Relaxed structures: Ru6Pt

One point defect at a time was put into Ru6Pt: Pt vacancy; H interstitial; C interstitial. The perfect cell has 35 atoms. Its lattice was held, and the atoms relaxed.

Ru6Pt (C2/m), relaxed in r2SCAN:
{"group": "C2/m", "cell": {"a": 8.925, "b": 2.685, "c": 8.087, "beta": 95.76}, "sites": [["Pt", "2b", 0, 0.5, 0], ["Ru", "4i", 0.0747, 0, 0.2904], ["Ru", "4i", 0.1418, 0.5, 0.5684], ["Ru", "4i", 0.2167, 0, 0.8521]]}

A neutral Pt vacancy in Ru6Pt (C2/m), 35-atom cell, relaxed in r2SCAN:
{"group": "C2/m", "cell": {"a": 8.925, "b": 13.424, "c": 8.087, "beta": 95.76}, "sites": [["Pt", "4g", 0, 0.0997, 0], ["Pt", "4g", 0, 0.3047, 0], ["Ru", "4i", 0.0697, 0, 0.2901], ["Ru", "4i", 0.143, 0.5, 0.5703], ["Ru", "4i", 0.2247, 0, 0.8572], ["Ru", "8j", 0.0734, 0.4011, 0.2865], ["Ru", "8j", 0.0777, 0.1991, 0.2884], ["Ru", "8j", 0.1407, 0.0997, 0.5662], ["Ru", "8j", 0.1414, 0.3009, 0.564], ["Ru", "8j", 0.2136, 0.402, 0.855], ["Ru", "8j", 0.217, 0.199, 0.8535]]}

A neutral Pt vacancy in Ru6Pt (C2/m), 35-atom cell, relaxed in PBEsol:
{"group": "C2/m", "cell": {"a": 8.884, "b": 13.364, "c": 8.05, "beta": 95.78}, "sites": [["Pt", "4g", 0, 0.0998, 0], ["Pt", "4g", 0, 0.3047, 0], ["Ru", "4i", 0.07, 0, 0.2898], ["Ru", "4i", 0.1427, 0.5, 0.5711], ["Ru", "4i", 0.2236, 0, 0.8571], ["Ru", "8j", 0.0733, 0.4011, 0.2867], ["Ru", "8j", 0.0769, 0.1992, 0.2885], ["Ru", "8j", 0.141, 0.0997, 0.5675], ["Ru", "8j", 0.1414, 0.3009, 0.5655], ["Ru", "8j", 0.2137, 0.4017, 0.8549], ["Ru", "8j", 0.2168, 0.1992, 0.8536]]}

A neutral H interstitial in Ru6Pt (C2/m), 35-atom cell, relaxed in r2SCAN:
{"group": "C2/m", "cell": {"a": 8.925, "b": 13.424, "c": 8.087, "beta": 95.76}, "sites": [["H", "2a", 0, 0, 0], ["Pt", "2d", 0, 0.5, 0.5], ["Pt", "4h", 0, 0.1003, 0.5], ["Pt", "4h", 0, 0.2999, 0.5], ["Ru", "4i", 0.0761, 0, 0.7851], ["Ru", "4i", 0.1407, 0.5, 0.0689], ["Ru", "4i", 0.2175, 0, 0.3528], ["Ru", "8j", 0.0746, 0.4003, 0.7903], ["Ru", "8j", 0.0751, 0.2003, 0.7895], ["Ru", "8j", 0.1417, 0.2998, 0.0684], ["Ru", "8j", 0.1454, 0.103, 0.0702], ["Ru", "8j", 0.2162, 0.1999, 0.351], ["Ru", "8j", 0.217, 0.3997, 0.3523]]}

A neutral H interstitial in Ru6Pt (C2/m), 35-atom cell, relaxed in PBEsol:
{"group": "C2/m", "cell": {"a": 8.884, "b": 13.364, "c": 8.05, "beta": 95.78}, "sites": [["H", "2a", 0, 0, 0], ["Pt", "2d", 0, 0.5, 0.5], ["Pt", "4h", 0, 0.1003, 0.5], ["Pt", "4h", 0, 0.3, 0.5], ["Ru", "4i", 0.0758, 0, 0.7851], ["Ru", "4i", 0.1409, 0.5, 0.0696], ["Ru", "4i", 0.2171, 0, 0.353], ["Ru", "8j", 0.0742, 0.4002, 0.7903], ["Ru", "8j", 0.0747, 0.2004, 0.7896], ["Ru", "8j", 0.1417, 0.2999, 0.0692], ["Ru", "8j", 0.1454, 0.1028, 0.0709], ["Ru", "8j", 0.216, 0.1999, 0.3517], ["Ru", "8j", 0.2167, 0.3997, 0.3527]]}

A neutral C interstitial in Ru6Pt (C2/m), 35-atom cell, relaxed in r2SCAN:
36
Lattice="4.4627 -6.7118 0 -4.4627 -6.7118 0 0.8113 0 -8.0464" pbc="T T T"
Ru 3.242 -9.403 -6.907
Ru -1.213 -8.054 -6.901
Ru 3.242 -6.705 -6.907
Ru -1.222 -5.358 -6.903
Ru 3.241 -4.039 -6.903
Ru 1.273 -10.737 -5.757
Ru 1.238 -8.054 -5.785
Ru 1.273 -5.371 -5.757
Ru -3.201 -6.707 -5.749
Ru 1.262 -2.689 -5.749
Ru 3.728 -8.054 -4.739
Ru -0.783 -9.387 -4.621
Ru -0.783 -6.721 -4.621
Ru 3.695 -5.337 -4.647
Ru -0.768 -4.059 -4.647
Ru 1.569 -9.476 -3.55
Ru -2.784 -8.054 -3.53
Ru 1.569 -6.633 -3.55
Ru -2.817 -5.368 -3.531
Ru 1.645 -4.028 -3.531
C 2.865 -8.054 -2.936
Ru -0.409 -10.731 -2.38
Ru -0.441 -8.054 -2.372
Ru -0.409 -5.377 -2.38
Ru 4.142 -6.624 -2.344
Ru -0.321 -2.772 -2.344
Ru -2.393 -9.398 -1.242
Ru -2.393 -6.71 -1.242
Ru 2.06 -5.342 -1.217
Ru -2.403 -4.055 -1.217
Ru 2.023 -8.054 -1.124
Pt 0.016 -12.087 -0.041
Pt 0.015 -9.404 -0.045
Pt 0.015 -6.704 -0.045
Pt 0.016 -4.021 -0.041
Pt 0.041 -1.342 -0.024

A neutral C interstitial in Ru6Pt (C2/m), 35-atom cell, relaxed in PBEsol:
36
Lattice="4.4419 -6.6819 -0.001 -4.4419 -6.6819 0.001 0.8095 0 -8.0092" pbc="T T T"
Ru 3.231 -9.362 -6.878
Ru -1.205 -8.018 -6.871
Ru 3.231 -6.674 -6.878
Ru -1.212 -5.335 -6.874
Ru 3.23 -4.02 -6.875
Ru 1.233 -8.018 -5.757
Ru 1.265 -10.69 -5.732
Ru -3.186 -6.677 -5.724
Ru 1.265 -5.346 -5.732
Ru 1.255 -2.677 -5.725
Ru 3.711 -8.018 -4.718
Ru -0.779 -9.346 -4.605
Ru -0.779 -6.691 -4.605
Ru 3.677 -5.316 -4.628
Ru -0.765 -4.039 -4.627
Ru 1.563 -9.433 -3.53
Ru -2.773 -8.018 -3.506
Ru 1.563 -6.604 -3.53
Ru -2.803 -5.345 -3.508
Ru 1.639 -4.009 -3.509
C 2.85 -8.018 -2.924
Ru -0.405 -10.684 -2.367
Ru -0.433 -8.018 -2.361
Ru -0.405 -5.353 -2.367
Ru 4.122 -6.598 -2.334
Ru -0.32 -2.756 -2.333
Ru -2.382 -9.355 -1.231
Ru -2.382 -6.681 -1.231
Ru 2.05 -5.32 -1.211
Ru -2.392 -4.035 -1.21
Ru 2.013 -8.018 -1.12
Pt 0.016 -12.032 -0.041
Pt 0.016 -9.362 -0.044
Pt 0.016 -6.674 -0.044
Pt 0.016 -4.004 -0.041
Pt 0.039 -1.336 -0.024
